Relaxed structures: VNbCN

In VNbCN, one C atom in 7 was replaced by B or Cl. All runs used one cell of 28 atoms, in which the atoms and the lattice relaxed.

B substituting for C in VNbCN (R3m), 1 in 7, relaxed in PBE (VASP):
{"group": "R3", "cell": {"a": 8.105, "c": 14.939}, "sites": [["B", "3a", 0, 0, 0.3494], ["C", "9b", 0.0481, 0.2382, 0.018], ["C", "9b", 0.1422, 0.7137, 0.3509], ["N", "3a", 0, 0, 0.8593], ["N", "9b", 0.0495, 0.2382, 0.5258], ["N", "9b", 0.1448, 0.7167, 0.8599], ["Nb", "3a", 0, 0, 0.1034], ["Nb", "9b", 0.048, 0.238, 0.7697], ["Nb", "9b", 0.1418, 0.7145, 0.1042], ["V", "3a", 0, 0, 0.6158], ["V", "9b", 0.0492, 0.2453, 0.2798], ["V", "9b", 0.1446, 0.715, 0.6158]]}

Cl substituting for C in VNbCN (R3m), 1 in 7, relaxed in PBE (VASP):
{"group": "R3", "cell": {"a": 8.211, "c": 15.059}, "sites": [["C", "9b", 0.0479, 0.805, 0.3179], ["C", "9b", 0.1419, 0.4278, 0.6454], ["Cl", "3a", 0, 0, 0.6535], ["N", "3a", 0, 0, 0.1417], ["N", "9b", 0.0626, 0.8205, 0.8016], ["N", "9b", 0.1547, 0.4277, 0.1434], ["Nb", "3a", 0, 0, 0.8904], ["Nb", "9b", 0.0503, 0.7837, 0.5499], ["Nb", "9b", 0.141, 0.4318, 0.8998], ["V", "3a", 0, 0, 0.3901], ["V", "9b", 0.036, 0.8118, 0.0487], ["V", "9b", 0.0998, 0.3837, 0.4013]]}
